Relaxed structures: In2Al5As6Sb

One point defect at a time was put into In2Al5As6Sb: As vacancy (site 1 of 6); Al-on-As antisite (site 1 of 6); As-on-In antisite (next to 1 As and 3 Sb). The perfect cell has 42 atoms. Its lattice was held, and the atoms relaxed.

In2Al5As6Sb (Cm), relaxed in r2SCAN:
{"group": "Cm", "cell": {"a": 7.167, "b": 4.138, "c": 23.936, "beta": 95.73}, "sites": [["Al", "2a", 0.0002, 0, 0.0004], ["Al", "2a", 0.0765, 0.5, 0.7291], ["Al", "2a", 0.1411, 0, 0.4233], ["Al", "2a", 0.212, 0.5, 0.1362], ["Al", "2a", 0.2883, 0, 0.8647], ["As", "2a", 0.1069, 0, 0.3206], ["As", "2a", 0.1776, 0.5, 0.0328], ["As", "2a", 0.2539, 0, 0.7612], ["As", "2a", 0.3182, 0.5, 0.4547], ["As", "2a", 0.3893, 0, 0.168], ["As", "2a", 0.4657, 0.5, 0.897], ["In", "2a", 0.3549, 0.5, 0.565], ["In", "2a", 0.4263, 0, 0.2789], ["Sb", "2a", 0.0393, 0.5, 0.6181]]}

In2Al5As6Sb (Cm), relaxed in PBEsol:
{"group": "Cm", "cell": {"a": 7.153, "b": 4.13, "c": 23.898, "beta": 95.73}, "sites": [["Al", "2a", 0.0001, 0, 0.9993], ["Al", "2a", 0.2117, 0.5, 0.1348], ["Al", "2a", 0.2877, 0, 0.8637], ["Al", "2a", 0.3586, 0.5, 0.577], ["Al", "2a", 0.4237, 0, 0.2702], ["As", "2a", 0.0344, 0, 0.1029], ["As", "2a", 0.1104, 0.5, 0.832], ["As", "2a", 0.1815, 0, 0.5456], ["As", "2a", 0.2466, 0.5, 0.2386], ["As", "2a", 0.3228, 0, 0.9673], ["As", "2a", 0.3933, 0.5, 0.6797], ["In", "2a", 0.0739, 0.5, 0.7214], ["In", "2a", 0.1451, 0, 0.4357], ["Sb", "2a", 0.4603, 0, 0.3816]]}

A neutral As vacancy (site 1 of 6) in In2Al5As6Sb (Cm), 42-atom cell, spin-polarized, relaxed in r2SCAN:
41
Lattice="-6.2072 -3.5837 0 0 -7.1675 0 2.0691 1.1946 23.8163" pbc="T T T"
As -4.055 -7.167 2.277
As -2.027 -3.512 2.277
As 0.025 0.015 2.374
Al -2.038 -5.924 3.087
Al -4.083 -2.357 3.114
Al 0.058 -2.386 3.087
As -2.042 -5.94 5.588
As -4.108 -2.372 5.606
As 0.042 -2.382 5.588
Al -4.11 -4.762 6.385
Al 0.028 -4.762 6.385
Al -2.033 -1.173 6.361
Sb -2.057 -1.188 9.048
Sb -4.14 -4.773 9.068
Sb 0.004 -4.782 9.068
In -4.13 -7.169 10.377
In -2.067 -3.576 10.377
In -0.003 -0.002 10.4
As -4.152 -7.178 13.015
As -2.086 -3.591 13.015
As -0.019 -0.011 13.041
Al -2.095 -5.977 13.811
Al -4.154 -2.398 13.808
Al -0.016 -2.41 13.811
As -2.133 -5.968 16.265
As -4.153 -2.398 16.26
As -0.028 -2.447 16.265
In -4.218 -4.773 17.312
In -0.035 -4.85 17.312
In -2.067 -1.193 17.268
As -2.094 -1.209 19.914
As -0.069 -4.897 19.97
As -4.275 -4.779 19.97
Al -4.201 -7.21 20.578
Al -2.137 -3.617 20.578
Al -0.133 -0.077 21.127
As -4.112 -7.139 23.015
As -2.031 -3.575 23.015
Al -1.925 -6.026 23.573
Al 0.026 -2.238 23.573
Al -4.061 -2.345 23.728

A neutral As vacancy (site 1 of 6) in In2Al5As6Sb (Cm), 42-atom cell, spin-polarized, relaxed in PBEsol:
41
Lattice="-6.195 -3.5767 0 0 -7.1534 0 2.065 1.1922 23.7786" pbc="T T T"
As -4.082 -7.172 2.271
As -2.057 -3.526 2.271
As -0.026 -0.015 2.302
Al -2.062 -5.938 3.07
Al -4.126 -2.382 3.077
Al 0.021 -2.393 3.07
As -2.062 -5.943 5.573
As -4.135 -2.387 5.578
As 0.017 -2.391 5.573
Al -2.057 -1.188 6.335
Al -4.128 -4.766 6.372
Al 0.004 -4.768 6.372
Sb -2.057 -1.188 9.025
Sb -4.137 -4.765 9.056
Sb 0 -4.777 9.056
In -4.123 -7.158 10.364
In -2.065 -3.568 10.364
In -0.008 -0.005 10.393
As -4.13 -7.155 12.996
As -2.067 -3.575 12.996
As -0.003 -0.002 13.029
Al -2.075 -5.956 13.797
Al -4.125 -2.382 13.796
Al -0.001 -2.396 13.797
As -2.106 -5.943 16.254
As -4.106 -2.371 16.252
As -0.004 -2.429 16.254
In -0.007 -4.83 17.291
In -4.186 -4.745 17.291
In -2.025 -1.169 17.278
As -0.016 -4.864 19.941
As -4.22 -4.736 19.941
As -2.017 -1.164 19.926
Al -4.146 -7.163 20.554
Al -2.081 -3.586 20.554
Al -0.035 -0.02 21.141
As -4.124 -7.141 22.991
As -2.051 -3.577 22.991
Al -1.921 -6.035 23.538
Al 0.008 -2.223 23.538
Al 1.988 1.148 23.584

A neutral Al-on-As antisite (site 1 of 6) in In2Al5As6Sb (Cm), 42-atom cell, spin-polarized, relaxed in r2SCAN:
42
Lattice="-6.2072 -3.5837 0 0 -7.1675 0 2.0691 1.1946 23.8163" pbc="T T T"
As -4.129 -7.153 2.459
As -2.051 -3.583 2.459
As 0.034 0.02 2.476
Al -2.05 -5.968 3.209
Al -4.112 -2.374 3.216
Al 0.014 -2.376 3.209
As -2.055 -5.968 5.688
As -4.117 -2.377 5.692
As 0.011 -2.379 5.688
Al -4.124 -4.77 6.427
Al 0.014 -4.77 6.427
Al -2.053 -1.185 6.442
Sb -4.135 -4.777 9.087
Sb 0.003 -4.776 9.087
Sb -2.066 -1.193 9.097
In -4.138 -7.165 10.382
In -2.067 -3.585 10.382
In 0.005 0.003 10.38
As -4.145 -7.172 12.998
As -2.076 -3.588 12.998
As -0.007 -0.004 12.994
Al -2.076 -5.977 13.745
Al -4.148 -2.395 13.743
Al -0.007 -2.393 13.745
As -2.075 -5.983 16.179
As -4.164 -2.404 16.176
As -0.012 -2.389 16.179
In -4.143 -4.792 17.18
In -0.014 -4.775 17.18
In -2.095 -1.21 17.165
As -4.151 -4.797 19.812
As -0.023 -4.78 19.812
As -2.111 -1.219 19.794
Al -0.039 -0.022 20.48
Al -4.158 -7.181 20.59
Al -2.091 -3.595 20.59
As -4.13 -7.164 23.038
As -2.062 -3.578 23.038
Al 0.026 0.015 23.107
Al -2.133 -5.926 23.786
Al 0.009 -2.468 23.786
Al -4.059 -2.343 23.81

A neutral Al-on-As antisite (site 1 of 6) in In2Al5As6Sb (Cm), 42-atom cell, spin-polarized, relaxed in PBEsol (doubtful):
42
Lattice="-6.195 -3.5767 0 0 -7.1534 0 2.065 1.1922 23.7786" pbc="T T T"
Al -6.136 -3.543 0.004
As -4.138 -7.143 2.472
As -2.06 -3.589 2.472
As 0.02 0.012 2.483
Al -2.06 -5.967 3.21
Al -4.115 -2.376 3.212
Al -0.003 -2.377 3.21
As -2.06 -5.965 5.687
As -4.119 -2.378 5.688
As -0.001 -2.378 5.687
Al -4.125 -4.767 6.414
Al 0.005 -4.766 6.414
Al -2.061 -1.19 6.434
Sb -4.127 -4.77 9.071
Sb 0.001 -4.766 9.071
Sb -2.067 -1.193 9.083
In -4.132 -7.151 10.383
In -2.064 -3.58 10.383
In 0.004 0.002 10.373
As -4.132 -7.154 12.982
As -2.066 -3.578 12.982
As -0.001 -0.001 12.969
Al -2.063 -5.964 13.723
Al -4.135 -2.387 13.722
Al -0.001 -2.382 13.723
As -2.051 -5.972 16.148
As -4.151 -2.397 16.147
As -0.002 -2.367 16.148
In -4.114 -4.782 17.146
In -0.003 -4.748 17.146
In -2.088 -1.206 17.139
As -4.128 -4.781 19.76
As -0.009 -4.761 19.76
As -2.09 -1.207 19.752
Al -4.138 -7.159 20.533
Al -2.074 -3.581 20.533
Al -0.017 -0.01 20.466
As -4.124 -7.155 22.998
As -2.063 -3.571 22.998
Al 0.009 0.005 23.012
Al -2.12 -5.922 23.769
Al 0.007 -2.452 23.769

A neutral As-on-In antisite (next to 1 As and 3 Sb) in In2Al5As6Sb (Cm), 42-atom cell, relaxed in r2SCAN:
42
Lattice="-6.2072 -3.5837 0 0 -7.1675 0 2.0691 1.1946 23.8163" pbc="T T T"
As -4.141 -7.168 2.435
As -2.071 -3.585 2.435
As -0.001 -0.001 2.429
Al -2.069 -5.975 3.179
Al -4.143 -2.392 3.179
Al -0.002 -2.388 3.179
As -2.072 -5.976 5.645
As -4.145 -2.393 5.643
As -0.004 -2.39 5.645
Al -4.144 -4.78 6.382
Al -0.004 -4.783 6.382
Al -2.074 -1.197 6.378
Sb -4.185 -4.756 9.038
Sb -0.004 -4.83 9.038
Sb -2.033 -1.174 9.031
As -0.008 -0.004 10.185
In -4.14 -7.17 10.419
In -2.073 -3.584 10.419
As -4.131 -7.164 13.043
As -2.063 -3.58 13.043
As 0.009 0.005 13.128
Al -2.022 -5.992 13.796
Al -4.17 -2.408 13.798
Al 0.007 -2.339 13.796
As -2.09 -5.957 16.233
As -4.11 -2.373 16.235
As 0.003 -2.415 16.233
In -4.154 -4.765 17.206
In 0.003 -4.798 17.206
In -2.046 -1.181 17.207
As -4.141 -4.774 19.845
As 0.002 -4.783 19.845
As -2.062 -1.19 19.846
Al -4.136 -7.166 20.574
Al -2.067 -3.583 20.574
Al 0.002 0.001 20.59
As -4.14 -7.168 23.038
As -2.07 -3.585 23.038
As -0.002 -0.001 23.049
Al -2.072 -5.973 23.79
Al -4.139 -2.389 23.786
Al -0.001 -2.391 23.79

A neutral As-on-In antisite (next to 1 As and 3 Sb) in In2Al5As6Sb (Cm), 42-atom cell, relaxed in PBEsol:
42
Lattice="-6.195 -3.5767 0 0 -7.1534 0 2.065 1.1922 23.7786" pbc="T T T"
As -4.131 -7.153 2.436
As -2.065 -3.578 2.436
As 0.002 0.001 2.428
Al -2.063 -5.963 3.181
Al -4.132 -2.386 3.181
Al -0.001 -2.381 3.181
As -2.069 -5.962 5.647
As -4.132 -2.385 5.647
As -0.003 -2.387 5.647
Al -4.138 -4.767 6.382
Al -0.002 -4.777 6.382
Al -2.063 -1.191 6.381
Sb 0.003 -4.824 9.034
Sb -4.176 -4.739 9.034
Sb -2.013 -1.162 9.033
As 0.002 0.001 10.229
In -4.127 -7.152 10.392
In -2.062 -3.575 10.392
As -4.129 -7.153 13.012
As -2.064 -3.576 13.012
As 0.001 0.001 13.074
Al -2.033 -5.978 13.763
Al -4.16 -2.402 13.763
Al 0.001 -2.348 13.763
As -2.087 -5.949 16.2
As -4.109 -2.372 16.2
As -0.001 -2.409 16.2
In -4.148 -4.759 17.174
In 0 -4.79 17.174
In -2.048 -1.182 17.175
As -4.133 -4.765 19.805
As 0.002 -4.774 19.805
As -2.058 -1.188 19.805
Al -4.129 -7.152 20.535
Al -2.063 -3.576 20.535
Al 0.001 0.001 20.553
As -4.133 -7.154 22.999
As -2.067 -3.579 22.999
As -0.004 -0.002 23.012
Al -4.131 -2.385 23.747
Al -2.069 -5.962 23.753
Al -0.002 -2.388 23.753
